Tetragonal Mg2Co3Pd3C2 from first principles

Mg2Co3Pd3C2 was modelled from Mg2Co3Ni3C2 (Pmmm; itself made from MgCNi3 by substitution) by rearranging the Co and Ni atoms into a pattern of space group P-4m2, then replacing Ni by Pd.

VASP relaxed the cell in PBEsol, with PBE PAW potentials (C, Mg, Co, Pd), a 520 eV cutoff, Gaussian smearing of 0.1 eV. A copy was also relaxed with the machine-learned potential MACE-MPA-0.

Computing times, on virtual CPUs of a shared Intel Xeon server
Method | k-points | One run
PBEsol (VASP) | 9×9×5 | 1.9 min on 2 CPUs
SCAN (VASP) | 9×9×5 | 9.7 min on 1 CPU
MACE-MPA-0 | n/a | under 1 s on 1 CPU
One run is the wall time to compute the 10-atom cell from scratch, at fixed geometry with those k-points, plus any analysis of its bands, orbitals and charges, which differs between methods.

The properties listed below are for a state with no moment on Co. The formation energy's elemental references include diamond-cubic C. The density of states is a broadened average over interpolated bands, and can be 20% or more from the value at the Fermi level itself. A review of the runs doubts the density of states and formation energy from SCAN (VASP), as a missing or small moment may come from starting with too little spin, or none.

{"space_group": "P-4m2 (No. 115)", "abc_angstrom": [3.924, 3.924, 7.871], "angles": [90, 90, 90], "sites": [["C", "2f", 0.5, 0.5, 0.2628], ["Mg", "1d", 0, 0, 0.5], ["Mg", "1a", 0, 0, 0], ["Co", "1c", 0.5, 0.5, 0.5], ["Co", "2g", 0.5, 0, 0.2683], ["Pd", "2g", 0, 0.5, 0.2658], ["Pd", "1b", 0.5, 0.5, 0]]}

At 0 K, MACE-MPA-0 finds no imaginary vibration in a supercell of 40 atoms.

Property | PBEsol | MACE-MPA-0
Formation energy (eV/atom) | −0.076 | −0.059
Volume per atom (Å³) | 12.12 | 12.31
Bulk modulus (GPa) | n/a | 142
Density of states at E_F (states/eV per atom) | 0.57 | n/a

It has no band gap in PBEsol, and the states at the Fermi level are mainly Co d and Pd d. Local-orbital PBEsol in the program CP2K has no result, as it failed a test of convergence.